Relaxed structures: Sr2CoMnO5

A uniaxial stress strained Sr2CoMnO5 along [001]. Positive strain is tensile. Indices refer to the conventional cell of the ordered crystal (P4/mmm). The atoms and the rest of the lattice relaxed, so that the only stress is the imposed one.

Sr2CoMnO5 (P4/mmm), -1.2% uniaxial strain along [001], spin-polarized, relaxed in PBE (GPAW):
{"group": "P4/mmm", "cell": {"a": 5.497, "c": 3.736}, "sites": [["Co", "1d", 0.5, 0.5, 0.5], ["Mn", "1b", 0, 0, 0.5], ["O", "1a", 0, 0, 0], ["O", "4k", 0.2576, 0.2576, 0.5], ["Sr", "2f", 0, 0.5, 0]]}

Sr2CoMnO5 (P4/mmm), +1.2% uniaxial strain along [001], spin-polarized, relaxed in PBE (GPAW):
{"group": "P4/mmm", "cell": {"a": 5.468, "c": 3.827}, "sites": [["Co", "1d", 0.5, 0.5, 0.5], ["Mn", "1b", 0, 0, 0.5], ["O", "1a", 0, 0, 0], ["O", "4k", 0.2571, 0.2571, 0.5], ["Sr", "2f", 0, 0.5, 0]]}

Sr2CoMnO5 (P4/mmm), +2.4% uniaxial strain along [001], spin-polarized, relaxed in PBE (GPAW):
{"group": "P4/mmm", "cell": {"a": 5.455, "c": 3.873}, "sites": [["Co", "1d", 0.5, 0.5, 0.5], ["Mn", "1b", 0, 0, 0.5], ["O", "1a", 0, 0, 0], ["O", "4k", 0.2569, 0.2569, 0.5], ["Sr", "2f", 0, 0.5, 0]]}

Sr2CoMnO5 (P4/mmm), +2.4% uniaxial strain along [001], other dimensions held, spin-polarized, relaxed in PBE (GPAW):
{"group": "P4/mmm", "cell": {"a": 5.482, "c": 3.873}, "sites": [["Co", "1d", 0.5, 0.5, 0.5], ["Mn", "1b", 0, 0, 0.5], ["O", "1a", 0, 0, 0], ["O", "4k", 0.2573, 0.2573, 0.5], ["Sr", "2f", 0, 0.5, 0]]}
